Tetragonal HfTiZr4Ga4 from first principles

HfTiZr4Ga4 was derived from HfZr2Ga2 (P4/mbm) by replacing 50% of the Hf by Ti in an ordered pattern.

Method
The geometry is from r2SCAN (our DFT code, 500 eV cutoff) under symmetry constraints. Values from the hybrid HSE06 (our DFT code), PBEsol (our DFT code) and the machine-learned potential PET-OMat-S follow a separate relaxation.

Computing times, on virtual CPUs of a shared AMD EPYC server
Method | k-points | One run
r2SCAN (our DFT code) | 4×4×9 | 93 s on 1 CPU
PBEsol (our DFT code) | 4×4×9 | 60 s on 1 CPU
r2SCAN+SOC (VASP) | 4×4×9 | not given
SCAN (VASP) | 4×4×9 | not given
HSE06 (our DFT code) | 4×4×9 | 83 s on 8 CPUs
PET-OMat-S | n/a | under 1 s on 1 CPU
PBEsol+DMFT (w2dynamics) | 10×6×6 | not given
One run is the wall time to compute the 10-atom cell from scratch, at fixed geometry with those k-points, plus any analysis of its bands, orbitals and charges, which differs between methods. DMFT's k-points and times are for primitive cells, which can have fewer atoms, and one run covers its bands and all the iterations of its loop.

r2SCAN tends to overstate a metal's moments. HSE06 tends to make a metal's bands too wide and its moments too large, so a GGA is often nearer to measurement. The density of states is a broadened average over interpolated bands, and can be 20% or more from the value at the Fermi level itself. The spins were started parallel, and another order may lie lower.

Structure
The crystal is tetragonal (P4/m). Its primitive cell in POSCAR format:
HfTiZr4Ga4
1.0
7.1562 0 0
0 7.1562 0
0 0 3.7837
Ga Zr Ti Hf
4 4 1 1
Direct
0.3755 0.8758 0
0.6245 0.1242 0
0.1242 0.3755 0
0.8758 0.6245 0
0.173 0.6802 0.5
0.827 0.3198 0.5
0.3198 0.173 0.5
0.6802 0.827 0.5
0 0 0
0.5 0.5 0

Stability
At 0 K, PBEsol finds no imaginary vibration at the zone centre.

Properties
Property | r2SCAN | HSE06 | PBEsol | PET-OMat-S
Formation energy (eV/atom) | −0.610 | −0.612 | −0.558 | −0.511
Spin moment per atom (μB) | 0.37 | 0.42 | 0.13 | n/a
Volume per atom (Å³) | 19.38 | 19.40 | 18.77 | 19.52
Bulk modulus (GPa) | 121 | 121 | 124 | 111
Density of states within 0.4 eV of E_F (states/eV per atom) | 0.68 | 0.48 | 1.02 | n/a
Shear modulus (GPa) | 77 | 78 | 77 | 69

It has no band gap in r2SCAN. It has none in HSE06 either. OFR2 in the program VASP has no result, as it failed a test of convergence. r2SCAN-L in the program VASP has no result, as it failed a test of convergence. Dynamical mean-field theory (PBEsol+DMFT in w2dynamics; U = 3.7 eV and J = 0.57 eV on Ti d) describes the paramagnet at 600 K. Such results depend on U and J. The paramagnet is a Fermi liquid. It has a mass enhancement of 1.2 and unscreened d moments of up to 0.8 μB.